Relaxed structures: PdAl

Biaxial strain was applied to PdAl in the (001) plane. Positive strain is tensile. The atoms and the rest of the lattice relaxed, so that the only stress is the imposed one.

PdAl (P213), relaxed in vdW-DF-cx (VASP):
{"group": "P2_13", "cell": {"a": 4.862}, "sites": [["Al", "4a", 0.0944, 0.5944, 0.9056], ["Pd", "4a", 0.1019, 0.1019, 0.1019]]}

PdAl (P213), relaxed in MS1 (VASP):
{"group": "P2_13", "cell": {"a": 4.855}, "sites": [["Al", "4a", 0.0943, 0.5943, 0.9057], ["Pd", "4a", 0.1025, 0.1025, 0.1025]]}

PdAl (P213), relaxed in HSEsol (our DFT code):
{"group": "P2_13", "cell": {"a": 4.829}, "sites": [["Al", "4a", 0.0937, 0.5937, 0.9063], ["Pd", "4a", 0.1033, 0.1033, 0.1033]]}

PdAl (P213), relaxed in optB88-vdW (CP2K):
{"group": "P2_13", "cell": {"a": 4.914}, "sites": [["Al", "4a", 0.0936, 0.5936, 0.9064], ["Pd", "4a", 0.1025, 0.1025, 0.1025]]}

PdAl (P213), -1% biaxial strain in the (001) plane, relaxed in r2SCAN (our DFT code):
{"group": "P2_12_12_1", "cell": {"a": 4.816, "b": 4.816, "c": 4.907}, "sites": [["Al", "4a", 0.0935, 0.5952, 0.9046], ["Pd", "4a", 0.1011, 0.102, 0.1027]]}

PdAl (P213), -1% biaxial strain in the (001) plane, relaxed in PBEsol (our DFT code):
{"group": "P2_12_12_1", "cell": {"a": 4.802, "b": 4.802, "c": 4.893}, "sites": [["Al", "4a", 0.0933, 0.5951, 0.9049], ["Pd", "4a", 0.1013, 0.1024, 0.103]]}

PdAl (P213), -1% biaxial strain in the (001) plane, relaxed in MS1 (VASP):
{"group": "P2_12_12_1", "cell": {"a": 4.807, "b": 4.807, "c": 4.897}, "sites": [["Al", "4a", 0.0934, 0.5948, 0.9049], ["Pd", "4a", 0.1014, 0.1024, 0.1032]]}

PdAl (P213), -1% biaxial strain in the (001) plane, relaxed in optB88-vdW (CP2K):
{"group": "P2_12_12_1", "cell": {"a": 4.865, "b": 4.865, "c": 4.959}, "sites": [["Al", "4a", 0.0928, 0.5944, 0.9058], ["Pd", "4a", 0.1015, 0.1022, 0.1029]]}

PdAl (P213), +1% biaxial strain in the (001) plane, relaxed in r2SCAN (our DFT code):
{"group": "P2_12_12_1", "cell": {"a": 4.824, "b": 4.913, "c": 4.913}, "sites": [["Al", "4a", 0.0937, 0.5956, 0.9059], ["Pd", "4a", 0.1016, 0.1032, 0.1025]]}

PdAl (P213), +1% biaxial strain in the (001) plane, relaxed in PBEsol (our DFT code):
{"group": "P2_12_12_1", "cell": {"a": 4.809, "b": 4.899, "c": 4.899}, "sites": [["Al", "4a", 0.0935, 0.5953, 0.9061], ["Pd", "4a", 0.1019, 0.1036, 0.1028]]}

PdAl (P213), +1% biaxial strain in the (001) plane, relaxed in MS1 (VASP):
{"group": "P2_12_12_1", "cell": {"a": 4.815, "b": 4.904, "c": 4.904}, "sites": [["Al", "4a", 0.0934, 0.5951, 0.906], ["Pd", "4a", 0.1018, 0.1036, 0.103]]}

PdAl (P213), +1% biaxial strain in the (001) plane, relaxed in optB88-vdW (CP2K):
{"group": "P2_12_12_1", "cell": {"a": 4.872, "b": 4.964, "c": 4.964}, "sites": [["Al", "4a", 0.093, 0.5944, 0.907], ["Pd", "4a", 0.1021, 0.1035, 0.103]]}

PdAl (P213), +2% biaxial strain in the (001) plane, relaxed in r2SCAN (our DFT code):
{"group": "P2_12_12_1", "cell": {"a": 4.785, "b": 4.962, "c": 4.962}, "sites": [["Al", "4a", 0.0927, 0.5966, 0.9062], ["Pd", "4a", 0.101, 0.1041, 0.103]]}

PdAl (P213), +2% biaxial strain in the (001) plane, relaxed in PBEsol (our DFT code):
{"group": "P2_12_12_1", "cell": {"a": 4.771, "b": 4.947, "c": 4.947}, "sites": [["Al", "4a", 0.0926, 0.5962, 0.9064], ["Pd", "4a", 0.1013, 0.1046, 0.1033]]}

PdAl (P213), +2% biaxial strain in the (001) plane, relaxed in vdW-DF-cx (VASP):
{"group": "P2_12_12_1", "cell": {"a": 4.782, "b": 4.959, "c": 4.959}, "sites": [["Al", "4a", 0.0925, 0.5964, 0.9065], ["Pd", "4a", 0.1007, 0.1041, 0.1027]]}

PdAl (P213), +2% biaxial strain in the (001) plane, relaxed in MS1 (VASP):
{"group": "P2_12_12_1", "cell": {"a": 4.778, "b": 4.952, "c": 4.952}, "sites": [["Al", "4a", 0.0925, 0.5959, 0.9061], ["Pd", "4a", 0.1012, 0.1047, 0.1035]]}

PdAl (P213), +2% biaxial strain in the (001) plane, relaxed in HSEsol (our DFT code):
{"group": "P2_12_12_1", "cell": {"a": 4.755, "b": 4.926, "c": 4.926}, "sites": [["Al", "4a", 0.0923, 0.5948, 0.9068], ["Pd", "4a", 0.1024, 0.1052, 0.1047]]}

PdAl (P213), +2% biaxial strain in the (001) plane, relaxed in HSE06 (our DFT code):
{"group": "P2_12_12_1", "cell": {"a": 4.789, "b": 4.961, "c": 4.961}, "sites": [["Al", "4a", 0.0924, 0.5947, 0.9068], ["Pd", "4a", 0.1027, 0.1053, 0.1049]]}

PdAl (P213), +2% biaxial strain in the (001) plane, relaxed in optB88-vdW (CP2K):
{"group": "P2_12_12_1", "cell": {"a": 4.832, "b": 5.013, "c": 5.013}, "sites": [["Al", "4a", 0.0924, 0.5951, 0.9074], ["Pd", "4a", 0.1018, 0.1045, 0.1038]]}

PdAl (P213), +2% biaxial strain in the (001) plane, other dimensions held, relaxed in r2SCAN (our DFT code):
{"group": "P2_12_12_1", "cell": {"a": 4.864, "b": 4.962, "c": 4.962}, "sites": [["Al", "4a", 0.0935, 0.5952, 0.9062], ["Pd", "4a", 0.1023, 0.1038, 0.1032]]}

PdAl (P213), +2% biaxial strain in the (001) plane, other dimensions held, relaxed in PBEsol (our DFT code):
{"group": "P2_12_12_1", "cell": {"a": 4.85, "b": 4.947, "c": 4.947}, "sites": [["Al", "4a", 0.0933, 0.5949, 0.9064], ["Pd", "4a", 0.1026, 0.1043, 0.1035]]}

PdAl (P213), +2% biaxial strain in the (001) plane, other dimensions held, relaxed in MS1 (VASP):
{"group": "P2_12_12_1", "cell": {"a": 4.855, "b": 4.952, "c": 4.952}, "sites": [["Al", "4a", 0.0931, 0.5947, 0.9063], ["Pd", "4a", 0.1025, 0.1043, 0.1037]]}

PdAl (P213), +2% biaxial strain in the (001) plane, other dimensions held, relaxed in optB88-vdW (CP2K):
{"group": "P2_12_12_1", "cell": {"a": 4.914, "b": 5.013, "c": 5.013}, "sites": [["Al", "4a", 0.0927, 0.5937, 0.9075], ["Pd", "4a", 0.1033, 0.1046, 0.1042]]}
